Relaxed structures: Li2AgAuO2

One point defect at a time was put into Li2AgAuO2: Ag vacancy; Au vacancy. The perfect cell has 36 atoms. Its lattice was held, and the atoms relaxed.

A neutral Ag vacancy in Li2AgAuO2 (Fmmm), 36-atom cell, relaxed in PBEsol (VASP):
{"group": "Fmm2", "cell": {"a": 11.521, "b": 13.034, "c": 12.565}, "sites": [["Ag", "4a", 0, 0, 0.1701], ["Ag", "8d", 0.1647, 0, 0.9994], ["Ag", "8d", 0.1718, 0, 0.6717], ["Au", "8c", 0, 0.1617, 0.3367], ["Au", "16e", 0.167, 0.1614, 0.8339], ["Li", "8c", 0, 0.174, 0.6473], ["Li", "8c", 0, 0.1828, 0.0096], ["Li", "16e", 0.1632, 0.1759, 0.5089], ["Li", "16e", 0.1657, 0.1829, 0.1563], ["O", "8c", 0, 0.1581, 0.1745], ["O", "8c", 0, 0.1685, 0.4947], ["O", "16e", 0.1669, 0.1598, 0.6722], ["O", "16e", 0.1681, 0.1584, 0.9952]]}

A neutral Au vacancy in Li2AgAuO2 (Fmmm), 36-atom cell, relaxed in PBEsol (VASP):
{"group": "Fmm2", "cell": {"a": 11.521, "b": 12.565, "c": 13.034}, "sites": [["Ag", "8c", 0, 0.1641, 0.3289], ["Ag", "16e", 0.1655, 0.1656, 0.8322], ["Au", "4a", 0, 0, 0.4923], ["Au", "8d", 0.1668, 0, 0.6699], ["Au", "8d", 0.168, 0, 0.9921], ["Li", "8c", 0, 0.1696, 0.0253], ["Li", "8c", 0, 0.1803, 0.6543], ["Li", "16e", 0.1618, 0.1726, 0.1553], ["Li", "16e", 0.1657, 0.1795, 0.5146], ["O", "8c", 0, 0.1608, 0.4894], ["O", "8c", 0, 0.168, 0.1742], ["O", "16e", 0.1666, 0.1604, 0.9928], ["O", "16e", 0.169, 0.1602, 0.672]]}
